CoPtSi2 (P4/mmm)

This crystal was modelled from CoPdSi2 (P4/mmm; itself made from CoSi by substitution) by replacing Pd by Pt.

GPAW relaxed the cell in PBEsol, with GPAW's PBE PAW data sets, plane waves to 650 eV, Gaussian smearing of 0.1 eV. That geometry also served for r2SCAN (VASP). A copy was also relaxed with the machine-learned potential PET-OMat-S.

Computing times, on virtual CPUs of a shared server
Method | k-points | One run
PBEsol (GPAW) | 13×13×6 | 61 s on 2 CPUs
r2SCAN (VASP) | 13×13×6 | not given
PET-OMat-S | n/a | under 1 s on 1 CPU
One run is the wall time to compute the 4-atom cell from scratch, at fixed geometry with those k-points, plus any analysis of its bands, orbitals and charges, which differs between methods.

A machine-learned potential finds that this structure, once disturbed, distorts and gains at least 154 meV per atom. The density of states is a broadened average over interpolated bands, and can be 20% or more from the value at the Fermi level itself. The properties listed below are for a state with no moment on Co. The Fermi velocity is from interpolated bands, which at times puts it 10 to 20% too low.

Property | PBEsol | PET-OMat-S | r2SCAN
Formation energy (eV/atom) | −0.345 | −0.259 | n/a
Volume per atom (Å³) | 12.33 | 12.66 | n/a
Bulk modulus (GPa) | n/a | 187 | n/a
Density of states at E_F (states/eV per atom) | 0.67 | n/a | 0.61
Mean Fermi velocity (10⁵ m/s) | 4.5 | n/a | 4.9

It has no band gap in PBEsol.

At 0 K, PET-OMat-S finds it unstable, with imaginary vibration in a supercell of 16 atoms (down to 97i cm⁻¹).

data_CoPtSi2
_symmetry_space_group_name_H-M 'P4/mmm'
_symmetry_Int_Tables_number 123
_cell_length_a 2.824
_cell_length_b 2.824
_cell_length_c 6.184
_cell_angle_alpha 90
_cell_angle_beta 90
_cell_angle_gamma 90
loop_
_atom_site_label
_atom_site_fract_x
_atom_site_fract_y
_atom_site_fract_z
Si1 0.5 0.5 0.282
Co1 0 0 0.5
Pt1 0 0 0